Relaxed structures: Ge3Bi2Se3Te3

In Ge3Bi2Se3Te3, every Bi atom was replaced by Sc or Ga. Each began in the structure of Ge3Bi2Se3Te3, and the atoms and the lattice relaxed within its symmetry.

Ge3Bi2Se3Te3 (R3m), relaxed in r2SCAN+rVV10 (VASP):
{"group": "R3m", "cell": {"a": 4.137, "c": 63.077}, "sites": [["Bi", "3a", 0, 0, 0.0856], ["Bi", "3a", 0, 0, 0.8133], ["Ge", "3a", 0, 0, 0.265], ["Ge", "3a", 0, 0, 0.3595], ["Ge", "3a", 0, 0, 0.5391], ["Se", "3a", 0, 0, 0.1718], ["Se", "3a", 0, 0, 0.4497], ["Se", "3a", 0, 0, 0.7274], ["Te", "3a", 0, 0, 0.0034], ["Te", "3a", 0, 0, 0.6209], ["Te", "3a", 0, 0, 0.8954]]}

Ge3Bi2Se3Te3 (R3m), relaxed in rev-vdW-DF2 (VASP):
{"group": "R3m", "cell": {"a": 4.173, "c": 62.038}, "sites": [["Bi", "3a", 0, 0, 0.1866], ["Bi", "3a", 0, 0, 0.9151], ["Ge", "3a", 0, 0, 0.4609], ["Ge", "3a", 0, 0, 0.6411], ["Ge", "3a", 0, 0, 0.7341], ["Se", "3a", 0, 0, 0.274], ["Se", "3a", 0, 0, 0.5506], ["Se", "3a", 0, 0, 0.8274], ["Te", "3a", 0, 0, 0.1038], ["Te", "3a", 0, 0, 0.3775], ["Te", "3a", 0, 0, 0.9979]]}

Ge3Sc2Se3Te3 (R3m), relaxed in r2SCAN+rVV10 (VASP):
{"group": "R3m", "cell": {"a": 3.935, "c": 65.756}, "sites": [["Ge", "3a", 0, 0, 0.4636], ["Ge", "3a", 0, 0, 0.6381], ["Ge", "3a", 0, 0, 0.7355], ["Sc", "3a", 0, 0, 0.1909], ["Sc", "3a", 0, 0, 0.9097], ["Se", "3a", 0, 0, 0.2635], ["Se", "3a", 0, 0, 0.5501], ["Se", "3a", 0, 0, 0.8368], ["Te", "3a", 0, 0, 0.1069], ["Te", "3a", 0, 0, 0.3793], ["Te", "3a", 0, 0, 0.9947]]}

Ge3Sc2Se3Te3 (R3m), relaxed in rev-vdW-DF2 (VASP):
{"group": "R3m", "cell": {"a": 3.946, "c": 64.255}, "sites": [["Ge", "3a", 0, 0, 0.265], ["Ge", "3a", 0, 0, 0.3624], ["Ge", "3a", 0, 0, 0.5356], ["Sc", "3a", 0, 0, 0.09], ["Sc", "3a", 0, 0, 0.8089], ["Se", "3a", 0, 0, 0.164], ["Se", "3a", 0, 0, 0.4496], ["Se", "3a", 0, 0, 0.7352], ["Te", "3a", 0, 0, 0.0048], ["Te", "3a", 0, 0, 0.6221], ["Te", "3a", 0, 0, 0.8934]]}

Ge3Ga2Se3Te3 (R3m), relaxed in rev-vdW-DF2 (VASP):
{"group": "R3m", "cell": {"a": 3.943, "c": 61.115}, "sites": [["Ga", "3a", 0, 0, 0.0891], ["Ga", "3a", 0, 0, 0.8094], ["Ge", "3a", 0, 0, 0.2642], ["Ge", "3a", 0, 0, 0.3665], ["Ge", "3a", 0, 0, 0.5319], ["Se", "3a", 0, 0, 0.1642], ["Se", "3a", 0, 0, 0.4494], ["Se", "3a", 0, 0, 0.7346], ["Te", "3a", 0, 0, 0.0078], ["Te", "3a", 0, 0, 0.6228], ["Te", "3a", 0, 0, 0.8911]]}
